TaVMo2P4 (Pmm2)

This crystal was derived from TaWMo2P4 (Pmm2; itself made from MoP by substitution) by replacing W by V.

The geometry is from r2SCAN (VASP, 500 eV cutoff) under symmetry constraints. Values from PBEsol (VASP) and the machine-learned potential PET-OMat-S follow a separate relaxation.

Computing times, on virtual CPUs of a shared Intel Xeon server
Method | k-points | One run
r2SCAN (VASP) | 12×12×3 | 4.6 min on 2 CPUs
PBEsol (VASP) | 12×12×3 | 1.9 min on 2 CPUs
LAK (VASP) | 12×12×3 | 4.9 min on 2 CPUs
PET-OMat-S | n/a | under 1 s on 1 CPU
One run is the wall time to compute the 8-atom cell from scratch, at fixed geometry with those k-points, plus any analysis of its bands, orbitals and charges, which differs between methods.

The formation energy's elemental references include orthorhombic P. The density of states is a broadened average over interpolated bands, and can be 20% or more from the value at the Fermi level itself.

Property | r2SCAN | PBEsol | PET-OMat-S
Formation energy (eV/atom) | −0.812 | −0.854 | −0.756
Volume per atom (Å³) | 14.50 | 14.19 | 14.56
Bulk modulus (GPa) | n/a | n/a | 191
Density of states at E_F (states/eV per atom) | 0.43 | 0.44 | n/a

It has no band gap in r2SCAN, and the states at the Fermi level are mainly Mo d and V d.

At 0 K, PET-OMat-S finds no imaginary vibration in a supercell of 32 atoms.

The crystal is orthorhombic (Pmm2). Its primitive cell in fractional coordinates:
a, b, c = 3.199, 3.236, 11.203 Å; α, β, γ = 90°, 90°, 90°
P 0.5 0 0.1741
P 0.5 0.5 0.4243
P 0.5 0 0.6586
P 0.5 0.5 0.9101
Mo 0 0.5 0.2561
Mo 0 0.5 0.7424
Ta 0 0 0.0012
V 0 0 0.4998